Relaxed structures: LaPdSi

A uniaxial stress strained LaPdSi along [1-100]. Positive strain is tensile. Indices refer to the conventional cell of the ordered crystal (P-6m2). The atoms and the rest of the lattice relaxed, so that the only stress is the imposed one.

LaPdSi (P-6m2), relaxed in AM05 (VASP):
{"group": "P-6m2", "cell": {"a": 4.218, "c": 4.226}, "sites": [["La", "1a", 0, 0, 0], ["Pd", "1d", "1/3", "2/3", 0.5], ["Si", "1f", "2/3", "1/3", 0.5]]}

LaPdSi (P-6m2), relaxed in r2SCAN-L (VASP):
{"group": "P-6m2", "cell": {"a": 4.268, "c": 4.283}, "sites": [["La", "1a", 0, 0, 0], ["Pd", "1d", "1/3", "2/3", 0.5], ["Si", "1f", "2/3", "1/3", 0.5]]}

LaPdSi (P-6m2), relaxed in LAK (VASP):
{"group": "P-6m2", "cell": {"a": 4.31, "c": 4.359}, "sites": [["La", "1a", 0, 0, 0], ["Pd", "1d", "1/3", "2/3", 0.5], ["Si", "1f", "2/3", "1/3", 0.5]]}

LaPdSi (P-6m2), relaxed in HISS+SOC (our DFT code):
{"group": "P-6m2", "cell": {"a": 4.234, "c": 4.334}, "sites": [["La", "1a", 0, 0, 0], ["Pd", "1d", "1/3", "2/3", 0.5], ["Si", "1f", "2/3", "1/3", 0.5]]}

LaPdSi (P-6m2), relaxed in vdW-DF-cx (SIESTA) (doubtful: it relaxed to a cell whose proportions differ from the given one's by over 8%):
{"group": "P-6m2", "cell": {"a": 4.365, "c": 3.953}, "sites": [["La", "1a", 0, 0, 0], ["Pd", "1d", "1/3", "2/3", 0.5], ["Si", "1f", "2/3", "1/3", 0.5]]}

LaPdSi (P-6m2), -2.4% uniaxial strain along [1-100], relaxed in r2SCAN (our DFT code):
{"group": "Amm2", "cell": {"a": 4.375, "b": 4.293, "c": 7.167}, "sites": [["La", "2a", 0, 0, 0.0019], ["Pd", "2b", 0.5, 0, 0.3307], ["Si", "2b", 0.5, 0, 0.6674]]}

LaPdSi (P-6m2), -2.4% uniaxial strain along [1-100], relaxed in PBEsol (our DFT code):
{"group": "Amm2", "cell": {"a": 4.281, "b": 4.261, "c": 7.129}, "sites": [["La", "2a", 0, 0, 0.0018], ["Pd", "2b", 0.5, 0, 0.3307], ["Si", "2b", 0.5, 0, 0.6675]]}

LaPdSi (P-6m2), -2.4% uniaxial strain along [1-100], relaxed in AM05 (VASP):
{"group": "Amm2", "cell": {"a": 4.275, "b": 4.259, "c": 7.13}, "sites": [["La", "2a", 0, 0, 0.0017], ["Pd", "2b", 0.5, 0, 0.3307], ["Si", "2b", 0.5, 0, 0.6676]]}

LaPdSi (P-6m2), -2.4% uniaxial strain along [1-100], relaxed in r2SCAN-L (VASP):
{"group": "Amm2", "cell": {"a": 4.326, "b": 4.313, "c": 7.213}, "sites": [["La", "2a", 0, 0, 0.0018], ["Pd", "2b", 0.5, 0, 0.3308], ["Si", "2b", 0.5, 0, 0.6674]]}

LaPdSi (P-6m2), -2.4% uniaxial strain along [1-100], relaxed in LAK (VASP):
{"group": "Amm2", "cell": {"a": 4.397, "b": 4.356, "c": 7.287}, "sites": [["La", "2a", 0, 0, 0.0009], ["Pd", "2b", 0.5, 0, 0.3314], ["Si", "2b", 0.5, 0, 0.6677]]}

LaPdSi (P-6m2), -2.4% uniaxial strain along [1-100], relaxed in HSE06 (our DFT code):
{"group": "Amm2", "cell": {"a": 4.361, "b": 4.293, "c": 7.159}, "sites": [["La", "2a", 0, 0, 0.0019], ["Pd", "2b", 0.5, 0, 0.3304], ["Si", "2b", 0.5, 0, 0.6676]]}

LaPdSi (P-6m2), -2.4% uniaxial strain along [1-100], relaxed in HISS+SOC (our DFT code):
{"group": "Amm2", "cell": {"a": 4.363, "b": 4.29, "c": 7.158}, "sites": [["La", "2a", 0, 0, 0.0017], ["Pd", "2b", 0.5, 0, 0.3307], ["Si", "2b", 0.5, 0, 0.6676]]}

LaPdSi (P-6m2), -2.4% uniaxial strain along [1-100], relaxed in vdW-DF-cx (SIESTA) (doubtful: it relaxed to a cell whose proportions differ from the given one's by over 8%):
{"group": "Amm2", "cell": {"a": 4.082, "b": 4.356, "c": 7.38}, "sites": [["La", "2a", 0, 0, 0.0012], ["Pd", "2b", 0.5, 0, 0.3315], ["Si", "2b", 0.5, 0, 0.6673]]}

LaPdSi (P-6m2), -1.2% uniaxial strain along [1-100], relaxed in r2SCAN (our DFT code):
{"group": "Amm2", "cell": {"a": 4.36, "b": 4.266, "c": 7.256}, "sites": [["La", "2a", 0, 0, 0.0009], ["Pd", "2b", 0.5, 0, 0.3321], ["Si", "2b", 0.5, 0, 0.667]]}

LaPdSi (P-6m2), -1.2% uniaxial strain along [1-100], relaxed in HSE06 (our DFT code):
{"group": "Amm2", "cell": {"a": 4.348, "b": 4.261, "c": 7.247}, "sites": [["La", "2a", 0, 0, 0.001], ["Pd", "2b", 0.5, 0, 0.332], ["Si", "2b", 0.5, 0, 0.6671]]}

LaPdSi (P-6m2), -1.2% uniaxial strain along [1-100], relaxed in HISS+SOC (our DFT code):
{"group": "Amm2", "cell": {"a": 4.348, "b": 4.262, "c": 7.246}, "sites": [["La", "2a", 0, 0, 0.0008], ["Pd", "2b", 0.5, 0, 0.332], ["Si", "2b", 0.5, 0, 0.6671]]}

LaPdSi (P-6m2), +1.2% uniaxial strain along [1-100], relaxed in r2SCAN (our DFT code):
{"group": "Amm2", "cell": {"a": 4.329, "b": 4.215, "c": 7.432}, "sites": [["La", "2a", 0, 0, 0.001], ["Pd", "2b", 0.5, 0, 0.6655], ["Si", "2b", 0.5, 0, 0.3336]]}

LaPdSi (P-6m2), +1.2% uniaxial strain along [1-100], relaxed in PBEsol (our DFT code):
{"group": "Amm2", "cell": {"a": 4.209, "b": 4.199, "c": 7.392}, "sites": [["La", "2a", 0, 0, 0.0009], ["Pd", "2b", 0.5, 0, 0.6654], ["Si", "2b", 0.5, 0, 0.3336]]}

LaPdSi (P-6m2), +1.2% uniaxial strain along [1-100], relaxed in AM05 (VASP):
{"group": "Amm2", "cell": {"a": 4.196, "b": 4.201, "c": 7.393}, "sites": [["La", "2a", 0, 0, 0.0008], ["Pd", "2b", 0.5, 0, 0.6655], ["Si", "2b", 0.5, 0, 0.3337]]}

LaPdSi (P-6m2), +1.2% uniaxial strain along [1-100], relaxed in r2SCAN-L (VASP):
{"group": "Amm2", "cell": {"a": 4.261, "b": 4.251, "c": 7.479}, "sites": [["La", "2a", 0, 0, 0], ["Pd", "2b", 0.5, 0, 0.666], ["Si", "2b", 0.5, 0, 0.3339]]}

LaPdSi (P-6m2), +1.2% uniaxial strain along [1-100], relaxed in LAK (VASP):
{"group": "Amm2", "cell": {"a": 4.339, "b": 4.29, "c": 7.555}, "sites": [["La", "2a", 0, 0, 0.0004], ["Pd", "2b", 0.5, 0, 0.6659], ["Si", "2b", 0.5, 0, 0.3337]]}

LaPdSi (P-6m2), +1.2% uniaxial strain along [1-100], relaxed in HSE06 (our DFT code):
{"group": "Amm2", "cell": {"a": 4.32, "b": 4.208, "c": 7.423}, "sites": [["La", "2a", 0, 0, 0.001], ["Pd", "2b", 0.5, 0, 0.6654], ["Si", "2b", 0.5, 0, 0.3336]]}

LaPdSi (P-6m2), +1.2% uniaxial strain along [1-100], relaxed in HISS+SOC (our DFT code):
{"group": "Amm2", "cell": {"a": 4.325, "b": 4.205, "c": 7.422}, "sites": [["La", "2a", 0, 0, 0.0009], ["Pd", "2b", 0.5, 0, 0.6654], ["Si", "2b", 0.5, 0, 0.3337]]}

LaPdSi (P-6m2), +1.2% uniaxial strain along [1-100], relaxed in vdW-DF-cx (SIESTA) (doubtful: it relaxed to a cell whose proportions differ from the given one's by over 8%):
{"group": "Amm2", "cell": {"a": 3.913, "b": 4.353, "c": 7.652}, "sites": [["La", "2a", 0, 0, 0.0011], ["Pd", "2b", 0.5, 0, 0.6653], ["Si", "2b", 0.5, 0, 0.3336]]}

LaPdSi (P-6m2), +2.4% uniaxial strain along [1-100], relaxed in r2SCAN (our DFT code):
{"group": "Amm2", "cell": {"a": 4.312, "b": 4.192, "c": 7.52}, "sites": [["La", "2a", 0, 0, 0.0019], ["Pd", "2b", 0.5, 0, 0.6643], ["Si", "2b", 0.5, 0, 0.3337]]}

LaPdSi (P-6m2), +2.4% uniaxial strain along [1-100], relaxed in PBEsol (our DFT code):
{"group": "Amm2", "cell": {"a": 4.173, "b": 4.185, "c": 7.48}, "sites": [["La", "2a", 0, 0, 0.0018], ["Pd", "2b", 0.5, 0, 0.6642], ["Si", "2b", 0.5, 0, 0.334]]}

LaPdSi (P-6m2), +2.4% uniaxial strain along [1-100], relaxed in AM05 (VASP):
{"group": "Amm2", "cell": {"a": 4.153, "b": 4.194, "c": 7.481}, "sites": [["La", "2a", 0, 0, 0.0016], ["Pd", "2b", 0.5, 0, 0.6644], ["Si", "2b", 0.5, 0, 0.334]]}

LaPdSi (P-6m2), +2.4% uniaxial strain along [1-100], relaxed in r2SCAN-L (VASP):
{"group": "Amm2", "cell": {"a": 4.231, "b": 4.236, "c": 7.568}, "sites": [["La", "2a", 0, 0, 0.0003], ["Pd", "2b", 0.5, 0, 0.6652], ["Si", "2b", 0.5, 0, 0.3345]]}

LaPdSi (P-6m2), +2.4% uniaxial strain along [1-100], relaxed in LAK (VASP):
{"group": "Amm2", "cell": {"a": 4.316, "b": 4.272, "c": 7.645}, "sites": [["La", "2a", 0, 0, 0.0009], ["Pd", "2b", 0.5, 0, 0.6652], ["Si", "2b", 0.5, 0, 0.3339]]}

LaPdSi (P-6m2), +2.4% uniaxial strain along [1-100], relaxed in HSE06 (our DFT code):
{"group": "Amm2", "cell": {"a": 4.311, "b": 4.178, "c": 7.511}, "sites": [["La", "2a", 0, 0, 0.0021], ["Pd", "2b", 0.5, 0, 0.6641], ["Si", "2b", 0.5, 0, 0.3338]]}

LaPdSi (P-6m2), +2.4% uniaxial strain along [1-100], relaxed in HISS+SOC (our DFT code):
{"group": "Amm2", "cell": {"a": 4.323, "b": 4.168, "c": 7.51}, "sites": [["La", "2a", 0, 0, 0.0019], ["Pd", "2b", 0.5, 0, 0.6641], ["Si", "2b", 0.5, 0, 0.334]]}

LaPdSi (P-6m2), +2.4% uniaxial strain along [1-100], relaxed in vdW-DF-cx (SIESTA) (doubtful: it relaxed to a cell whose proportions differ from the given one's by over 8%):
{"group": "Amm2", "cell": {"a": 3.892, "b": 4.335, "c": 7.743}, "sites": [["La", "2a", 0, 0, 0.0018], ["Pd", "2b", 0.5, 0, 0.6645], ["Si", "2b", 0.5, 0, 0.3337]]}

LaPdSi (P-6m2), +2.4% uniaxial strain along [1-100], other dimensions held, relaxed in r2SCAN (our DFT code):
{"group": "Amm2", "cell": {"a": 4.345, "b": 4.24, "c": 7.52}, "sites": [["La", "2a", 0, 0, 0.0013], ["Pd", "2b", 0.5, 0, 0.6651], ["Si", "2b", 0.5, 0, 0.3335]]}

LaPdSi (P-6m2), +2.4% uniaxial strain along [1-100], other dimensions held, relaxed in PBEsol (our DFT code):
{"group": "Amm2", "cell": {"a": 4.235, "b": 4.217, "c": 7.48}, "sites": [["La", "2a", 0, 0, 0.0014], ["Pd", "2b", 0.5, 0, 0.6649], ["Si", "2b", 0.5, 0, 0.3337]]}

LaPdSi (P-6m2), +2.4% uniaxial strain along [1-100], other dimensions held, relaxed in AM05 (VASP):
{"group": "Amm2", "cell": {"a": 4.226, "b": 4.218, "c": 7.481}, "sites": [["La", "2a", 0, 0, 0.0013], ["Pd", "2b", 0.5, 0, 0.6649], ["Si", "2b", 0.5, 0, 0.3338]]}

LaPdSi (P-6m2), +2.4% uniaxial strain along [1-100], other dimensions held, relaxed in r2SCAN-L (VASP):
{"group": "Amm2", "cell": {"a": 4.282, "b": 4.267, "c": 7.568}, "sites": [["La", "2a", 0, 0, 0.0001], ["Pd", "2b", 0.5, 0, 0.6657], ["Si", "2b", 0.5, 0, 0.3342]]}

LaPdSi (P-6m2), +2.4% uniaxial strain along [1-100], other dimensions held, relaxed in LAK (VASP):
{"group": "Amm2", "cell": {"a": 4.359, "b": 4.31, "c": 7.645}, "sites": [["La", "2a", 0, 0, 0.0007], ["Pd", "2b", 0.5, 0, 0.6657], ["Si", "2b", 0.5, 0, 0.3337]]}

LaPdSi (P-6m2), +2.4% uniaxial strain along [1-100], other dimensions held, relaxed in HSE06 (our DFT code):
{"group": "Amm2", "cell": {"a": 4.333, "b": 4.235, "c": 7.511}, "sites": [["La", "2a", 0, 0, 0.0014], ["Pd", "2b", 0.5, 0, 0.6651], ["Si", "2b", 0.5, 0, 0.3336]]}

LaPdSi (P-6m2), +2.4% uniaxial strain along [1-100], other dimensions held, relaxed in HISS+SOC (our DFT code):
{"group": "Amm2", "cell": {"a": 4.334, "b": 4.234, "c": 7.51}, "sites": [["La", "2a", 0, 0, 0.0011], ["Pd", "2b", 0.5, 0, 0.6652], ["Si", "2b", 0.5, 0, 0.3337]]}

LaPdSi (P-6m2), +2.4% uniaxial strain along [1-100], other dimensions held, relaxed in vdW-DF-cx (SIESTA) (doubtful: it relaxed to a cell whose proportions differ from the given one's by over 8%):
{"group": "Amm2", "cell": {"a": 3.952, "b": 4.366, "c": 7.743}, "sites": [["La", "2a", 0, 0, 0.0018], ["Pd", "2b", 0.5, 0, 0.6647], ["Si", "2b", 0.5, 0, 0.3336]]}
